Relaxed structures: AlBN2

Hydrostatic pressure was applied to AlBN2. The atoms and the lattice relaxed at each pressure.

AlBN2 (R3m), relaxed in r2SCAN (VASP):
{"group": "R3m", "cell": {"a": 2.853, "c": 13.969}, "sites": [["Al", "3a", 0, 0, 0.9989], ["B", "3a", 0, 0, 0.5047], ["N", "3a", 0, 0, 0.133], ["N", "3a", 0, 0, 0.6135]]}

AlBN2 (R3m), relaxed in TM (VASP):
{"group": "R3m", "cell": {"a": 2.846, "c": 13.998}, "sites": [["Al", "3a", 0, 0, 0.9993], ["B", "3a", 0, 0, 0.5044], ["N", "3a", 0, 0, 0.1333], ["N", "3a", 0, 0, 0.6131]]}

AlBN2 (R3m), at 1.5 GPa, relaxed in r2SCAN (VASP):
{"group": "R3m", "cell": {"a": 2.847, "c": 13.947}, "sites": [["Al", "3a", 0, 0, 0.001], ["B", "3a", 0, 0, 0.4954], ["N", "3a", 0, 0, 0.3866], ["N", "3a", 0, 0, 0.867]]}

AlBN2 (R3m), at 1.5 GPa, relaxed in PBEsol (Quantum ESPRESSO):
{"group": "R3m", "cell": {"a": 2.841, "c": 14.0}, "sites": [["Al", "3a", 0, 0, 0.9994], ["B", "3a", 0, 0, 0.5044], ["N", "3a", 0, 0, 0.1336], ["N", "3a", 0, 0, 0.6127]]}

AlBN2 (R3m), at 1.5 GPa, relaxed in TM (VASP):
{"group": "R3m", "cell": {"a": 2.839, "c": 13.977}, "sites": [["Al", "3a", 0, 0, 0.0007], ["B", "3a", 0, 0, 0.4956], ["N", "3a", 0, 0, 0.387], ["N", "3a", 0, 0, 0.8667]]}

AlBN2 (R3m), at 3 GPa, relaxed in r2SCAN (VASP):
{"group": "R3m", "cell": {"a": 2.841, "c": 13.927}, "sites": [["Al", "3a", 0, 0, 0.999], ["B", "3a", 0, 0, 0.5046], ["N", "3a", 0, 0, 0.133], ["N", "3a", 0, 0, 0.6134]]}

AlBN2 (R3m), at 3 GPa, relaxed in PBEsol (Quantum ESPRESSO):
{"group": "R3m", "cell": {"a": 2.835, "c": 13.979}, "sites": [["Al", "3a", 0, 0, 0.0005], ["B", "3a", 0, 0, 0.4957], ["N", "3a", 0, 0, 0.3874], ["N", "3a", 0, 0, 0.8664]]}

AlBN2 (R3m), at 3 GPa, relaxed in TM (VASP):
{"group": "R3m", "cell": {"a": 2.834, "c": 13.956}, "sites": [["Al", "3a", 0, 0, 0.0006], ["B", "3a", 0, 0, 0.4957], ["N", "3a", 0, 0, 0.387], ["N", "3a", 0, 0, 0.8667]]}

AlBN2 (R3m), at 4.5 GPa, relaxed in r2SCAN (VASP):
{"group": "R3m", "cell": {"a": 2.835, "c": 13.907}, "sites": [["Al", "3a", 0, 0, 0.9991], ["B", "3a", 0, 0, 0.5045], ["N", "3a", 0, 0, 0.133], ["N", "3a", 0, 0, 0.6134]]}

AlBN2 (R3m), at 4.5 GPa, relaxed in PBEsol (Quantum ESPRESSO):
{"group": "R3m", "cell": {"a": 2.829, "c": 13.958}, "sites": [["Al", "3a", 0, 0, 0.9995], ["B", "3a", 0, 0, 0.5042], ["N", "3a", 0, 0, 0.1336], ["N", "3a", 0, 0, 0.6126]]}

AlBN2 (R3m), at 4.5 GPa, relaxed in TM (VASP):
{"group": "R3m", "cell": {"a": 2.828, "c": 13.936}, "sites": [["Al", "3a", 0, 0, 0.9995], ["B", "3a", 0, 0, 0.5042], ["N", "3a", 0, 0, 0.1333], ["N", "3a", 0, 0, 0.613]]}

AlBN2 (R3m), at 4.5 GPa, relaxed in LDA (SIESTA):
{"group": "R3m", "cell": {"a": 2.807, "c": 13.847}, "sites": [["Al", "3a", 0, 0, 0.0005], ["B", "3a", 0, 0, 0.4961], ["N", "3a", 0, 0, 0.3868], ["N", "3a", 0, 0, 0.8666]]}

AlBN2 (R3m), at 6 GPa, relaxed in r2SCAN (VASP):
{"group": "R3m", "cell": {"a": 2.829, "c": 13.887}, "sites": [["Al", "3a", 0, 0, 0.9992], ["B", "3a", 0, 0, 0.5044], ["N", "3a", 0, 0, 0.133], ["N", "3a", 0, 0, 0.6134]]}

AlBN2 (R3m), at 6 GPa, relaxed in PBEsol (Quantum ESPRESSO):
{"group": "R3m", "cell": {"a": 2.823, "c": 13.938}, "sites": [["Al", "3a", 0, 0, 0.0004], ["B", "3a", 0, 0, 0.4958], ["N", "3a", 0, 0, 0.3874], ["N", "3a", 0, 0, 0.8664]]}

AlBN2 (R3m), at 6 GPa, relaxed in TM (VASP):
{"group": "R3m", "cell": {"a": 2.822, "c": 13.916}, "sites": [["Al", "3a", 0, 0, 0.0005], ["B", "3a", 0, 0, 0.4958], ["N", "3a", 0, 0, 0.387], ["N", "3a", 0, 0, 0.8667]]}
